Relaxed structures: ZnN2O6

In ZnN2O6, one Zn atom in 4 was replaced by Al or In. All runs used one cell of 36 atoms, in which the atoms and the lattice relaxed.

In substituting for Zn in ZnN2O6 (Pa-3), 1 in 4, spin-polarized, relaxed in PBEsol (VASP):
{"group": "R-3", "cell": {"a": 10.574, "c": 13.203}, "sites": [["In", "3b", 0, 0, 0.5], ["N", "6c", 0, 0, 0.1762], ["N", "18f", 0.0463, 0.5971, 0.2789], ["O", "18f", 0.0065, 0.8843, 0.1765], ["O", "18f", 0.0158, 0.6402, 0.1984], ["O", "18f", 0.0349, 0.4381, 0.6444], ["O", "18f", 0.0789, 0.9084, 0.6163], ["Zn", "9d", 0, 0.5, 0.5]]}
